Relaxed structures: Si3N4

The amount of Sb in Si3N4 was varied, by putting it in place of one Si atom in cells of 28 and 14 atoms. In each cell the atoms and the lattice relaxed.

Sb substituting for Si in Si3N4 (I-43d), 8.33% Sb, spin-polarized, relaxed in PBE (Quantum ESPRESSO):
{"group": "P-4", "cell": {"a": 6.571, "c": 6.663}, "sites": [["N", "4h", 0.0392, 0.7904, 0.8491], ["N", "4h", 0.0395, 0.722, 0.4096], ["N", "4h", 0.2197, 0.4682, 0.1039], ["N", "4h", 0.2424, 0.4653, 0.6838], ["Sb", "1d", 0.5, 0.5, 0.5], ["Si", "1a", 0, 0, 0], ["Si", "2g", 0, 0.5, 0.259], ["Si", "4h", 0.107, 0.2468, 0.6328], ["Si", "4h", 0.2437, 0.6268, 0.8885]]}

Sb substituting for Si in Si3N4 (I-43d), 16.7% Sb, spin-polarized, relaxed in PBE (Quantum ESPRESSO):
{"group": "I-4", "cell": {"a": 6.694, "c": 6.806}, "sites": [["N", "8g", 0.0384, 0.7785, 0.8485], ["N", "8g", 0.0431, 0.7457, 0.4263], ["Sb", "2c", 0, 0.5, 0.25], ["Si", "2a", 0, 0, 0], ["Si", "8g", 0.111, 0.2477, 0.6297]]}
